Magnetic moments of Lu2Fe8Si (Amm2)

The starting structure is that of Ce2Pt8P (Amm2), with Pt replaced by Fe, P replaced by Si, and Ce replaced by Lu.

Method
VASP relaxed the atoms and the lattice in PBE, with PBE PAW potentials (Si, Fe_pv, Lu_3), a 520 eV cutoff, Gaussian smearing of 0.1 eV and 7×6×6 k-points along the computed cell's own vectors. The spins are collinear and spin–orbit coupling is left out, so no moment has an orbital part. An atom's moment is the part within a sphere round it, so the atoms' moments needn't add up to the cell's. In a test, such moments on V to Ni lay typically 0.2 to 0.4 μB from measured ordered moments. In a test, a search of spin orders like the one below ended with antiparallel spins for three in four known antiferromagnets, and with parallel ones for seven in eight ferromagnets.

Computing times, on virtual CPUs of a shared server
Method | k-points | Work | Runs | Total CPU time
PBE (VASP) | 7×6×6 | 1 cell of 11 atoms, relaxed | 7 | 23 h
A total includes any relaxation, mostly from another method's geometry, and further runs for band edges, spin states, other properties or references, whose cells and meshes can differ.

The PBE formation energy is against the pure elements, each relaxed by the same method, and has no fitted corrections. In a test on known compounds, such values lay typically 0.05 eV per atom from measured enthalpies, and over 0.18 in one case of ten. It doesn't show whether the crystal is stable against other compounds.

Structure
The crystal is orthorhombic (Amm2). Its 11-atom cell in extended XYZ format, in Å:
11
Lattice="3.9165 0 0 0 8.0286 2.5045 0 -8.0286 2.5045" pbc="T T T"
Si 0 0 1.273
Fe 0 6.131 2.406
Fe 0 -6.131 2.406
Fe 0 4.019 3.677
Fe 0 -4.019 3.677
Fe 1.958 4.727 2.428
Fe 1.958 -4.727 2.428
Fe 1.958 0 4.878
Fe 0 0 3.59
Lu 1.958 -1.852 2.43
Lu 1.958 1.852 2.43

Spin moments in μB, in the same order of atoms:
PBE: −0.08 1.87 1.87 2.22 2.22 2.20 2.20 2.03 1.42 −0.25 −0.25

Results
Net spin moment of the 11-atom cell: PBE gives 15.20 μB
Formation energy: PBE gives −0.160 eV/atom
Volume: PBE gives 14.32 Å³ per atom

In PBE the state given has parallel spins, and no gap or one of under 0.1 eV. Its spins started with sizes of 3 μB on Fe. The crystal was first relaxed from a start with parallel spins, and two other patterns of signs were then tried at that geometry. The first state is the one given. The nearest other had antiparallel spins that cancel, and lay 20 meV per atom of Fe above it. An order that wasn't tried may lie lower. The relaxation kept the symmetry of the atoms and their starting spins. Any distortions of under 0.02 Å were then averaged out.